Relaxed structures: NbS2

Sheets with different numbers of (0001) layers were taken from layered NbS2, stacked as in the bulk. Each sheet stands free in vacuum, and its atoms and in-plane lattice relaxed.

A sheet of NbS2 (P63/mmc), 1 layer, relaxed in PBE+D3(BJ) (GPAW):
3
Lattice="3.31 0 0 -1.655 2.8666 0 0 0 16.1274" pbc="T T F"
S 0 1.911 6.498
Nb 0 0 8.064
S 0 1.911 9.63

A sheet of NbS2 (P63/mmc), 2 layers, relaxed in PBE+D3(BJ) (GPAW):
6
Lattice="3.3033 0 0 -1.6517 2.8607 0 0 0 21.8896" pbc="T T F"
S 0 1.907 6.476
Nb 0 0 8.053
S 0 1.907 9.607
S 1.652 0.954 12.282
Nb 0 0 13.837
S 1.652 0.954 15.414

A sheet of NbS2 (P63/mmc), 3 layers, relaxed in PBE+D3(BJ) (GPAW):
9
Lattice="3.3011 0 0 -1.6505 2.8588 0 0 0 27.6519" pbc="T T F"
S 0 1.906 6.459
Nb 0 0 8.039
S 0 1.906 9.593
S 1.651 0.953 12.263
Nb 0 0 13.826
S 1.651 0.953 15.388
S 0 1.906 18.058
Nb 0 0 19.613
S 0 1.906 21.192

A sheet of NbS2 (P63/mmc), 5 layers, relaxed in PBE+D3(BJ) (GPAW):
15
Lattice="3.2991 0 0 -1.6495 2.8571 0 0 0 39.1764" pbc="T T F"
S 0 1.905 6.436
Nb 0 0 8.017
S 0 1.905 9.571
S 1.65 0.952 12.238
Nb 0 0 13.803
S 1.65 0.952 15.364
S 0 1.905 18.025
Nb 0 0 19.588
S 0 1.905 21.152
S 1.65 0.952 23.812
Nb 0 0 25.373
S 1.65 0.952 26.939
S 0 1.905 29.605
Nb 0 0 31.16
S 0 1.905 32.741
